Relaxed structures: HfTiO4

One point defect at a time was put into HfTiO4: O vacancy (next to 2 Ti); Ti vacancy; Cu interstitial. The perfect cell has 24 atoms. Its lattice was held, and the atoms relaxed.

A neutral O vacancy (next to 2 Ti) in HfTiO4 (Pmc21), 24-atom cell, relaxed in r2SCAN (VASP):
23
Lattice="-3.8651 0 -6.155 3.8651 0 -6.155 0 -9.2962 0" pbc="T T T"
O 0.021 -6.001 -12.15
O -0.092 -9.204 -10.713
O 0.021 -3.302 -9.302
Ti -1.933 -3.704 -9.22
O -1.933 -1.755 -9.226
Hf 0.005 -1.157 -9.242
O 1.933 -4.735 -7.754
O -1.933 -4.549 -7.601
O 0.033 -0.095 -7.637
O 1.933 -7.525 -6.335
Hf 0.007 -8.142 -6.152
Hf 3.858 -8.142 -6.152
O -1.933 -7.586 -6.21
Ti 1.933 -5.586 -6.163
Ti -1.933 -5.593 -6.119
O -0.021 -6.001 -5.995
O 0.092 -9.204 -4.558
O 1.933 -4.641 -4.605
O -1.933 -1.725 -3.287
Ti -1.933 -3.712 -3.124
O -0.021 -3.302 -3.147
Hf -0.005 -1.157 -3.087
O -0.033 -0.095 -1.482

A neutral Ti vacancy in HfTiO4 (Pmc21), 24-atom cell, spin-polarized, relaxed in r2SCAN (VASP):
23
Lattice="-3.8651 0 -6.155 3.8651 0 -6.155 0 -9.2962 0" pbc="T T T"
Hf -0.007 -8.177 -12.037
O 0.238 -8.955 -10.291
Hf 0.037 -1.091 -8.959
O -0.447 -3.026 -8.852
O -1.933 -5.496 -8.451
O 1.933 -5.175 -7.972
O 0.185 -0.255 -7.226
Ti -1.933 -5.815 -6.683
O -0.001 -6.077 -6.34
O -1.933 -7.71 -6.218
Ti 1.933 -5.662 -6.205
Hf 0.007 -8.177 -5.882
O 1.933 -7.567 -5.686
O -1.933 -4.331 -5.597
O 1.933 -4.323 -4.997
O -0.238 -8.955 -4.136
O -1.933 -1.602 -3.426
O 1.933 -1.107 -3.39
Ti 1.933 -3.92 -3.211
Hf -0.037 -1.091 -2.804
O 0.447 -3.026 -2.697
O -0.185 -0.255 -1.071
O 0.001 -6.077 -0.185

A neutral Ti vacancy in HfTiO4 (Pmc21), 24-atom cell, spin-polarized, relaxed in PBEsol (Quantum ESPRESSO) (doubtful):
23
Lattice="-3.8566 0 -6.1388 3.8566 0 -6.1388 0 -9.3091 0" pbc="T T T"
Hf -0.023 -8.163 -12.019
O -0.032 -9.042 -10.309
Hf 0.064 -1.159 -8.94
O -0.41 -3.127 -8.708
O -1.928 -5.498 -8.473
O 1.928 -5.071 -7.949
O 0.085 -0.196 -7.249
Ti -1.928 -5.786 -6.692
O 0.004 -6.011 -6.384
Ti 1.928 -5.585 -6.227
O -1.928 -7.616 -5.986
Hf 0.023 -8.163 -5.88
O 1.928 -7.495 -5.788
O -1.928 -4.328 -5.659
O 1.928 -4.282 -4.985
O 0.032 -9.042 -4.17
O 1.928 -1.491 -3.391
Ti 1.928 -3.894 -3.194
O -1.928 -1.579 -3.234
Hf -0.064 -1.159 -2.801
O 0.41 -3.127 -2.569
O -0.085 -0.196 -1.111
O -0.004 -6.011 -0.245

A neutral Cu interstitial in HfTiO4 (Pmc21), 24-atom cell, spin-polarized, relaxed in r2SCAN (VASP):
25
Lattice="-3.8651 0 -6.155 3.8651 0 -6.155 0 -9.2962 0" pbc="T T T"
Hf 0 -8.281 -12.086
Cu 0 -4.303 -11.042
O 0 -9.094 -10.338
O -1.935 -1.76 -9.19
O 1.935 -1.76 -9.19
O 0 -3.311 -9.116
Hf 0 -1.197 -8.987
O -1.943 -4.924 -7.882
O 1.943 -4.924 -7.882
O 0 -0.394 -7.247
Ti -1.899 -5.745 -6.277
Ti 1.899 -5.745 -6.277
O -1.929 -7.724 -6.161
O 1.929 -7.724 -6.161
O 0 -6.159 -6.12
Hf 0 -8.274 -5.923
O -1.961 -4.515 -4.826
O 1.961 -4.515 -4.826
O 0 -9.074 -4.175
Ti -1.889 -3.739 -3.115
Ti 1.889 -3.739 -3.115
O 0 -3.315 -3.024
Hf 0 -1.19 -2.849
O 0 -0.403 -1.101
O 0 -6.195 -0.003

A neutral Cu interstitial in HfTiO4 (Pmc21), 24-atom cell, spin-polarized, relaxed in PBEsol (Quantum ESPRESSO):
25
Lattice="-3.8566 0 -6.1388 3.8566 0 -6.1388 0 -9.3091 0" pbc="T T T"
Hf 0 -8.293 -12.073
Cu 0 -4.424 -10.937
O 0 -9.078 -10.308
O 0 -3.308 -9.054
Hf 0 -1.192 -8.97
O -1.942 -4.898 -7.838
O 1.942 -4.898 -7.838
O 0 -0.403 -7.218
Ti -1.897 -5.744 -6.257
Ti 1.897 -5.744 -6.257
O -1.925 -7.718 -6.181
O 1.925 -7.718 -6.181
O 0 -6.144 -6.096
Hf 0 -8.269 -5.912
O -1.957 -4.556 -4.781
O 1.957 -4.556 -4.781
O 0 -9.055 -4.154
Ti -1.892 -3.738 -3.101
Ti 1.892 -3.738 -3.101
O -1.928 -1.766 -3.077
O 1.928 -1.766 -3.077
O 0 -3.327 -3.041
Hf 0 -1.197 -2.86
O 0 -0.431 -1.097
O 0 -6.204 -0.028
